Orthorhombic PbSnZnTe3 from first principles

PbSnZnTe3 was derived from PbSnHgTe3 (Imm2; itself made from PbTe by substitution) by replacing Hg by Zn.

How was it computed?
Structure relaxed by r2SCAN in the program VASP. Relaxed separately: PBEsol (GPAW) and the machine-learned potential PET-OMat-S.

Computing times, on virtual CPUs of a shared Intel Xeon server
Method | k-points | One run
r2SCAN (VASP) | 8×8×8 | not given
PBEsol (GPAW) | 8×8×8 | 3.3 min on 6 CPUs
HSE06 (VASP) | 8×8×8 | not given
PET-OMat-S | n/a | under 1 s on 1 CPU
One run is the wall time to compute the 6-atom cell from scratch, at fixed geometry with those k-points, plus any analysis of its bands, orbitals and charges, which differs between methods. HSE06 (VASP) takes its exact exchange from every second k-point along each axis.

A machine-learned potential finds that this structure, once disturbed, distorts and gains at least 42 meV per atom. The density of states is a broadened average over interpolated bands, and can be 20% or more from the value at the Fermi level itself.

Where are the atoms?
The crystal is orthorhombic (Imm2). Its primitive cell in POSCAR format:
PbSnZnTe3
1.0
-4.324 0 0
0 6.3469 0
2.162 -3.1735 -6.6296
Sn Te Zn Pb
1 3 1 1
Direct
0.6674 0.1674 0.3348
0.9746 0.9746 0.9492
0.6856 0.6856 0.3712
0.3254 0.3254 0.6508
0.3404 0.8404 0.6807
0.0066 0.5066 0.0133

What does the calculation predict?
Formation energy (eV/atom): r2SCAN gives −0.296, PBEsol gives −0.231, PET-OMat-S gives −0.272
Volume per atom (Å³): r2SCAN gives 30.32, PBEsol gives 28.77, PET-OMat-S gives 31.03
Density of states at E_F (states/eV per atom): r2SCAN gives 0.11, PBEsol gives 0.22

It has no band gap in r2SCAN. It has none in HSE06 either.

What is known of its stability?
At 0 K, PET-OMat-S finds it unstable, with imaginary vibration at the zone centre (down to 92i cm⁻¹).